Relaxed structures: Ti3Pd2PtIn3

A uniaxial stress strained Ti3Pd2PtIn3 along [0001]. Positive strain is tensile. Indices refer to the conventional cell of the ordered crystal (P-62m). The atoms and the rest of the lattice relaxed, so that the only stress is the imposed one.

Ti3Pd2PtIn3 (P-62m), spin-polarized, relaxed in HISS (doubtful):
{"group": "P-62m", "cell": {"a": 7.673, "c": 3.15}, "sites": [["In", "3g", 0, 0.7074, 0.5], ["Pd", "2d", "1/3", "2/3", 0.5], ["Pt", "1a", 0, 0, 0], ["Ti", "3f", 0, 0.3721, 0]]}

Ti3Pd2PtIn3 (P-62m), +1.2% uniaxial strain along [0001], spin-polarized, relaxed in r2SCAN:
{"group": "P-62m", "cell": {"a": 7.607, "c": 3.174}, "sites": [["In", "3g", 0, 0.7085, 0.5], ["Pd", "2d", "1/3", "2/3", 0.5], ["Pt", "1a", 0, 0, 0], ["Ti", "3f", 0, 0.376, 0]]}

Ti3Pd2PtIn3 (P-62m), +1.2% uniaxial strain along [0001], spin-polarized, relaxed in PBEsol:
{"group": "P-62m", "cell": {"a": 7.525, "c": 3.164}, "sites": [["In", "3g", 0, 0.7092, 0.5], ["Pd", "2d", "1/3", "2/3", 0.5], ["Pt", "1a", 0, 0, 0], ["Ti", "3f", 0, 0.3776, 0]]}

Ti3Pd2PtIn3 (P-62m), +1.2% uniaxial strain along [0001], spin-polarized, relaxed in HSE06:
{"group": "P-62m", "cell": {"a": 7.636, "c": 3.145}, "sites": [["In", "3g", 0, 0.7072, 0.5], ["Pd", "2d", "1/3", "2/3", 0.5], ["Pt", "1a", 0, 0, 0], ["Ti", "3f", 0, 0.3741, 0]]}

Ti3Pd2PtIn3 (P-62m), +1.2% uniaxial strain along [0001], spin-polarized, relaxed in HISS (doubtful):
{"group": "P-62m", "cell": {"a": 7.653, "c": 3.188}, "sites": [["In", "3g", 0, 0.7088, 0.5], ["Pd", "2d", "1/3", "2/3", 0.5], ["Pt", "1a", 0, 0, 0], ["Ti", "3f", 0, 0.3732, 0]]}

Ti3Pd2PtIn3 (P-62m), +2.4% uniaxial strain along [0001], spin-polarized, relaxed in r2SCAN:
{"group": "P-62m", "cell": {"a": 7.578, "c": 3.211}, "sites": [["In", "3g", 0, 0.7098, 0.5], ["Pd", "2d", "1/3", "2/3", 0.5], ["Pt", "1a", 0, 0, 0], ["Ti", "3f", 0, 0.3771, 0]]}

Ti3Pd2PtIn3 (P-62m), +2.4% uniaxial strain along [0001], spin-polarized, relaxed in PBEsol:
{"group": "P-62m", "cell": {"a": 7.497, "c": 3.202}, "sites": [["In", "3g", 0, 0.7107, 0.5], ["Pd", "2d", "1/3", "2/3", 0.5], ["Pt", "1a", 0, 0, 0], ["Ti", "3f", 0, 0.3788, 0]]}

Ti3Pd2PtIn3 (P-62m), +2.4% uniaxial strain along [0001], spin-polarized, relaxed in HSE06 (doubtful):
{"group": "P-62m", "cell": {"a": 7.614, "c": 3.183}, "sites": [["In", "3g", 0, 0.7085, 0.5], ["Pd", "2d", "1/3", "2/3", 0.5], ["Pt", "1a", 0, 0, 0], ["Ti", "3f", 0, 0.3751, 0]]}

Ti3Pd2PtIn3 (P-62m), +2.4% uniaxial strain along [0001], spin-polarized, relaxed in HISS (doubtful):
{"group": "P-62m", "cell": {"a": 7.631, "c": 3.226}, "sites": [["In", "3g", 0, 0.7102, 0.5], ["Pd", "2d", "1/3", "2/3", 0.5], ["Pt", "1a", 0, 0, 0], ["Ti", "3f", 0, 0.3743, 0]]}

Ti3Pd2PtIn3 (P-62m), +3.6% uniaxial strain along [0001], spin-polarized, relaxed in r2SCAN:
{"group": "P-62m", "cell": {"a": 7.547, "c": 3.249}, "sites": [["In", "3g", 0, 0.7113, 0.5], ["Pd", "2d", "1/3", "2/3", 0.5], ["Pt", "1a", 0, 0, 0], ["Ti", "3f", 0, 0.3783, 0]]}

Ti3Pd2PtIn3 (P-62m), +3.6% uniaxial strain along [0001], spin-polarized, relaxed in PBEsol:
{"group": "P-62m", "cell": {"a": 7.471, "c": 3.239}, "sites": [["In", "3g", 0, 0.7119, 0.5], ["Pd", "2d", "1/3", "2/3", 0.5], ["Pt", "1a", 0, 0, 0], ["Ti", "3f", 0, 0.3797, 0]]}

Ti3Pd2PtIn3 (P-62m), +3.6% uniaxial strain along [0001], spin-polarized, relaxed in HSE06 (doubtful):
{"group": "P-62m", "cell": {"a": 7.591, "c": 3.22}, "sites": [["In", "3g", 0, 0.7099, 0.5], ["Pd", "2d", "1/3", "2/3", 0.5], ["Pt", "1a", 0, 0, 0], ["Ti", "3f", 0, 0.3761, 0]]}

Ti3Pd2PtIn3 (P-62m), +3.6% uniaxial strain along [0001], spin-polarized, relaxed in HISS (doubtful):
{"group": "P-62m", "cell": {"a": 7.608, "c": 3.264}, "sites": [["In", "3g", 0, 0.7117, 0.5], ["Pd", "2d", "1/3", "2/3", 0.5], ["Pt", "1a", 0, 0, 0], ["Ti", "3f", 0, 0.3755, 0]]}

Ti3Pd2PtIn3 (P-62m), +3.6% uniaxial strain along [0001], other dimensions held, spin-polarized, relaxed in r2SCAN:
{"group": "P-62m", "cell": {"a": 7.633, "c": 3.249}, "sites": [["In", "3g", 0, 0.7106, 0.5], ["Pd", "2d", "1/3", "2/3", 0.5], ["Pt", "1a", 0, 0, 0], ["Ti", "3f", 0, 0.377, 0]]}

Ti3Pd2PtIn3 (P-62m), +3.6% uniaxial strain along [0001], other dimensions held, spin-polarized, relaxed in PBEsol:
{"group": "P-62m", "cell": {"a": 7.555, "c": 3.239}, "sites": [["In", "3g", 0, 0.7115, 0.5], ["Pd", "2d", "1/3", "2/3", 0.5], ["Pt", "1a", 0, 0, 0], ["Ti", "3f", 0, 0.379, 0]]}

Ti3Pd2PtIn3 (P-62m), +3.6% uniaxial strain along [0001], other dimensions held, spin-polarized, relaxed in HSE06 (doubtful):
{"group": "P-62m", "cell": {"a": 7.659, "c": 3.22}, "sites": [["In", "3g", 0, 0.7094, 0.5], ["Pd", "2d", "1/3", "2/3", 0.5], ["Pt", "1a", 0, 0, 0], ["Ti", "3f", 0, 0.3753, 0]]}

Ti3Pd2PtIn3 (P-62m), +3.6% uniaxial strain along [0001], other dimensions held, spin-polarized, relaxed in HISS (doubtful):
{"group": "P-62m", "cell": {"a": 7.673, "c": 3.264}, "sites": [["In", "3g", 0, 0.7113, 0.5], ["Pd", "2d", "1/3", "2/3", 0.5], ["Pt", "1a", 0, 0, 0], ["Ti", "3f", 0, 0.3745, 0]]}
